Relaxed structures: Pt2NiCuAl6

One point defect at a time was put into Pt2NiCuAl6: Al vacancy (next to 3 Cu and 3 Pt); Al vacancy (next to 3 Ni and 3 Pt); Pt interstitial. The perfect cell has 30 atoms. Its lattice was held, and the atoms relaxed.

A neutral Al vacancy (next to 3 Cu and 3 Pt) in Pt2NiCuAl6 (P3m1), 30-atom cell, relaxed in r2SCAN:
{"group": "P31m", "cell": {"a": 7.199, "c": 10.084}, "sites": [["Al", "1a", 0, 0, 0.5099], ["Al", "2b", "1/3", "2/3", 0.0069], ["Al", "2b", "1/3", "2/3", 0.5094], ["Al", "3c", 0, 0.3347, 0.1739], ["Al", "3c", 0, 0.3351, 0.6753], ["Al", "3c", 0, 0.6661, 0.8165], ["Al", "3c", 0, 0.6672, 0.325], ["Cu", "3c", 0, 0.324, 0.9197], ["Ni", "3c", 0, 0.668, 0.5792], ["Pt", "3c", 0, 0.3328, 0.4236], ["Pt", "3c", 0, 0.6765, 0.0711]]}

A neutral Al vacancy (next to 3 Cu and 3 Pt) in Pt2NiCuAl6 (P3m1), 30-atom cell, relaxed in PBEsol:
{"group": "P31m", "cell": {"a": 7.187, "c": 10.074}, "sites": [["Al", "1a", 0, 0, 0.5106], ["Al", "2b", "1/3", "2/3", 0.006], ["Al", "2b", "1/3", "2/3", 0.5095], ["Al", "3c", 0, 0.3351, 0.174], ["Al", "3c", 0, 0.3358, 0.6759], ["Al", "3c", 0, 0.6667, 0.8165], ["Al", "3c", 0, 0.667, 0.3246], ["Cu", "3c", 0, 0.3229, 0.9204], ["Ni", "3c", 0, 0.6682, 0.5786], ["Pt", "3c", 0, 0.3327, 0.4242], ["Pt", "3c", 0, 0.6777, 0.0705]]}

A neutral Al vacancy (next to 3 Cu and 3 Pt) in Pt2NiCuAl6 (P3m1), 30-atom cell, relaxed in r2SCAN+SOC:
{"group": "P31m", "cell": {"a": 7.199, "c": 10.07}, "sites": [["Al", "1a", 0, 0, 0.5089], ["Al", "2b", "1/3", "2/3", 0.0082], ["Al", "2b", "1/3", "2/3", 0.5082], ["Al", "3c", 0, 0.3335, 0.174], ["Al", "3c", 0, 0.3351, 0.6755], ["Al", "3c", 0, 0.6666, 0.8167], ["Al", "3c", 0, 0.6668, 0.3247], ["Cu", "3c", 0, 0.3239, 0.92], ["Ni", "3c", 0, 0.668, 0.579], ["Pt", "3c", 0, 0.3327, 0.424], ["Pt", "3c", 0, 0.6757, 0.0708]]}

A neutral Al vacancy (next to 3 Ni and 3 Pt) in Pt2NiCuAl6 (P3m1), 30-atom cell, relaxed in r2SCAN:
{"group": "P31m", "cell": {"a": 7.199, "c": 10.084}, "sites": [["Al", "1a", 0, 0, 0.0054], ["Al", "2b", "1/3", "2/3", 0.0063], ["Al", "2b", "1/3", "2/3", 0.5097], ["Al", "3c", 0, 0.3269, 0.6715], ["Al", "3c", 0, 0.3318, 0.1776], ["Al", "3c", 0, 0.663, 0.8131], ["Al", "3c", 0, 0.6634, 0.3299], ["Cu", "3c", 0, 0.3318, 0.9182], ["Ni", "3c", 0, 0.6662, 0.5799], ["Pt", "3c", 0, 0.3252, 0.4228], ["Pt", "3c", 0, 0.6668, 0.0709]]}

A neutral Al vacancy (next to 3 Ni and 3 Pt) in Pt2NiCuAl6 (P3m1), 30-atom cell, relaxed in PBEsol:
{"group": "P31m", "cell": {"a": 7.187, "c": 10.074}, "sites": [["Al", "1a", 0, 0, 0.0033], ["Al", "2b", "1/3", "2/3", 0.0055], ["Al", "2b", "1/3", "2/3", 0.5103], ["Al", "3c", 0, 0.3234, 0.6719], ["Al", "3c", 0, 0.3318, 0.1781], ["Al", "3c", 0, 0.6607, 0.8129], ["Al", "3c", 0, 0.6632, 0.3299], ["Cu", "3c", 0, 0.3314, 0.9186], ["Ni", "3c", 0, 0.6664, 0.579], ["Pt", "3c", 0, 0.3244, 0.4238], ["Pt", "3c", 0, 0.667, 0.0708]]}

A neutral Al vacancy (next to 3 Ni and 3 Pt) in Pt2NiCuAl6 (P3m1), 30-atom cell, relaxed in r2SCAN+SOC:
{"group": "P31m", "cell": {"a": 7.199, "c": 10.07}, "sites": [["Al", "1a", 0, 0, 0.0066], ["Al", "2b", "1/3", "2/3", 0.0077], ["Al", "2b", "1/3", "2/3", 0.5085], ["Al", "3c", 0, 0.3267, 0.6715], ["Al", "3c", 0, 0.3318, 0.1777], ["Al", "3c", 0, 0.6631, 0.813], ["Al", "3c", 0, 0.6637, 0.3297], ["Cu", "3c", 0, 0.3317, 0.9184], ["Ni", "3c", 0, 0.6659, 0.5797], ["Pt", "3c", 0, 0.3253, 0.4231], ["Pt", "3c", 0, 0.6668, 0.0704]]}

A neutral Pt interstitial in Pt2NiCuAl6 (P3m1), 30-atom cell, relaxed in r2SCAN:
31
Lattice="0 -7.1989 0 6.2345 3.5995 0 0 0 10.0835" pbc="T T T"
Al 6.173 -3.565 0.09
Al 4.096 0.036 0.09
Al 2.017 -3.564 0.153
Pt 4.073 -4.751 0.829
Pt 2.044 -1.154 0.835
Pt 6.178 -1.193 0.835
Al 2.017 -5.968 1.844
Al 4.099 -2.362 1.844
Al 6.173 1.236 1.837
Al 4.098 -4.766 3.359
Al 2.02 -1.152 3.361
Al 6.164 -1.173 3.361
Pt 2.015 -5.968 4.328
Pt 4.098 -2.361 4.328
Pt 6.168 1.238 4.308
Al 2.01 -3.56 5.045
Al 6.169 -3.561 5.198
Al 4.09 0.038 5.198
Ni 4.055 -4.741 5.897
Ni 2.016 -1.194 5.902
Ni 6.198 -1.149 5.902
Al 2.008 -6.009 6.849
Al 4.13 -2.334 6.849
Al 6.096 1.28 6.795
Cu 1.978 -3.541 7.564
Al 4.12 -4.778 8.292
Al 6.1 -1.211 8.298
Al 2.021 -1.078 8.298
Pt 6.189 1.226 9.248
Cu 2.01 -5.936 9.327
Cu 4.068 -2.372 9.327

A neutral Pt interstitial in Pt2NiCuAl6 (P3m1), 30-atom cell, relaxed in PBEsol:
31
Lattice="0 -7.187 0 6.2241 3.5935 0 0 0 10.0739" pbc="T T T"
Al 6.164 -3.558 0.082
Al 4.089 0.034 0.082
Al 2.015 -3.559 0.164
Pt 4.07 -4.745 0.82
Pt 2.041 -1.152 0.827
Pt 6.167 -1.191 0.827
Al 2.015 -5.961 1.845
Al 4.095 -2.358 1.845
Al 6.161 1.234 1.838
Al 4.092 -4.758 3.352
Al 2.017 -1.151 3.354
Al 6.154 -1.171 3.354
Pt 2.012 -5.959 4.331
Pt 4.092 -2.356 4.331
Pt 6.157 1.236 4.31
Al 2.007 -3.554 5.036
Al 6.158 -3.555 5.196
Al 4.084 0.038 5.196
Ni 4.046 -4.731 5.886
Ni 2.012 -1.195 5.891
Ni 6.19 -1.145 5.891
Al 2.004 -5.998 6.847
Al 4.122 -2.33 6.847
Al 6.082 1.28 6.792
Cu 1.968 -3.532 7.562
Al 4.114 -4.771 8.28
Al 6.086 -1.214 8.287
Al 2.019 -1.07 8.287
Pt 6.186 1.22 9.245
Cu 2.007 -5.922 9.324
Cu 4.058 -2.371 9.324

A neutral Pt interstitial in Pt2NiCuAl6 (P3m1), 30-atom cell, relaxed in r2SCAN+SOC:
31
Lattice="0 -7.1986 0 6.2342 3.5993 0 0 0 10.0699" pbc="T T T"
Al 6.173 -3.565 0.1
Al 4.096 0.036 0.1
Al 2.017 -3.564 0.16
Pt 4.074 -4.752 0.824
Pt 2.043 -1.155 0.83
Pt 6.178 -1.192 0.83
Al 2.017 -5.968 1.841
Al 4.099 -2.362 1.841
Al 6.173 1.235 1.836
Al 4.098 -4.766 3.351
Al 2.019 -1.152 3.353
Al 6.164 -1.173 3.353
Pt 2.015 -5.968 4.325
Pt 4.098 -2.361 4.325
Pt 6.168 1.238 4.306
Al 2.011 -3.56 5.031
Al 6.168 -3.561 5.181
Al 4.09 0.038 5.181
Ni 4.054 -4.74 5.887
Ni 2.016 -1.194 5.892
Ni 6.198 -1.149 5.892
Al 2.008 -6.009 6.841
Al 4.13 -2.333 6.841
Al 6.094 1.281 6.789
Cu 1.976 -3.54 7.553
Al 4.12 -4.778 8.282
Al 6.1 -1.209 8.288
Al 2.019 -1.079 8.288
Pt 6.19 1.225 9.239
Cu 2.01 -5.936 9.317
Cu 4.068 -2.372 9.317
